Computed properties of Al4NP2Sb (P-4m2)

This crystal was derived from In4NP2Sb (P-4m2; itself made from InP by substitution) by replacing In by Al.

Method
r2SCAN: meta-GGA DFT (VASP), gave the structure
PBE: plane-wave DFT (VASP), relaxed for itself
PET-OMAD-S: machine-learned potential, relaxed for itself
LAK: meta-GGA DFT (VASP), at the r2SCAN geometry

Computing times, on virtual CPUs of a shared server
Method | k-points | One run
r2SCAN (VASP) | 10×10×4 | not given
r2SCAN (GPAW) | 10×10×4 | 6.2 min on 8 CPUs
PBE (VASP) | 10×10×4 | not given
LAK (VASP) | 10×10×4 | not given
PET-OMAD-S | n/a | under 1 s on 1 CPU
One run is the wall time to compute the 8-atom cell from scratch, at fixed geometry with those k-points, plus any analysis of its bands, orbitals and charges, which differs between methods.

The formation energy's elemental references include orthorhombic P.

Properties
Method | Band gap (eV) | Formation energy (eV/atom) | Volume per atom (Å³) | Bulk modulus (GPa)
r2SCAN | 0.49 | −0.548 | 19.07 | n/a
PBE | 0.10 | −0.425 | 19.45 | n/a
PET-OMAD-S | n/a | −0.440 | 18.93 | 89
LAK | 0.69 | n/a | n/a | n/a

In r2SCAN the gap is direct; the valence edge is mainly Sb p and Al p.

Stability
At 0 K, PET-OMAD-S finds no imaginary vibration in a supercell of 32 atoms.

Structure
data_Al4NP2Sb
_symmetry_space_group_name_H-M 'P-4m2'
_symmetry_Int_Tables_number 115
_cell_length_a 3.821
_cell_length_b 3.821
_cell_length_c 10.45
_cell_angle_alpha 90
_cell_angle_beta 90
_cell_angle_gamma 90
loop_
_atom_site_label
_atom_site_fract_x
_atom_site_fract_y
_atom_site_fract_z
N1 0 0 0
P1 0.5 0.5 0.2047
Al1 0 0.5 0.0733
Al2 0.5 0 0.3353
Sb1 0 0 0.5